Crystal record: WPt2Te6 (C2/m)

This crystal was derived from TaPt2Se6 (C2/m; itself made from PtSe2 by substitution) by replacing Se by Te, then replacing Ta by W.

Structure relaxed by PBEsol in the program VASP. Relaxed separately: the machine-learned potential SevenNet-l3i5.

Computing times, on virtual CPUs of a shared Intel Xeon server
Method | k-points | One run
PBEsol (VASP) | 8×6×8 | 4.2 min on 2 CPUs
r2SCAN+rVV10 (VASP) | 8×6×8 | 7.6 min on 2 CPUs
SevenNet-l3i5 | n/a | under 1 s on 1 CPU
One run is the wall time to compute the 9-atom cell from scratch, at fixed geometry with those k-points, plus any analysis of its bands, orbitals and charges, which differs between methods.

A machine-learned potential finds that this structure, once disturbed, distorts and gains at least 37 meV per atom. The density of states is a broadened average over interpolated bands, and can be 20% or more from the value at the Fermi level itself.

The crystal is monoclinic (C2/m). Its primitive cell in fractional coordinates:
a, b, c = 3.85, 5.539, 10.729 Å; α, β, γ = 91.32°, 100.34°, 90°
Te 0.1109 0.2494 0.2218
Te 0.5571 0.7278 0.1141
Te 0.776 0.2591 0.552
Te 0.224 0.7409 0.448
Te 0.4429 0.2722 0.8859
Te 0.8891 0.7506 0.7782
W 0 0 0
Pt 0.6684 0.9908 0.3368
Pt 0.3316 0.0092 0.6632

Formation energy (eV/atom): PBEsol gives −0.135, SevenNet-l3i5 gives −0.236
Volume per atom (Å³): PBEsol gives 25.01, SevenNet-l3i5 gives 27.14
Bulk modulus (GPa): SevenNet-l3i5 gives 18
Density of states at E_F (states/eV per atom): PBEsol gives 0.64

It has no band gap in PBEsol, and the states at the Fermi level are mainly W d and Te p.

At 0 K, SevenNet-l3i5 finds it unstable, with imaginary vibration in a supercell of 72 atoms (down to 41i cm⁻¹).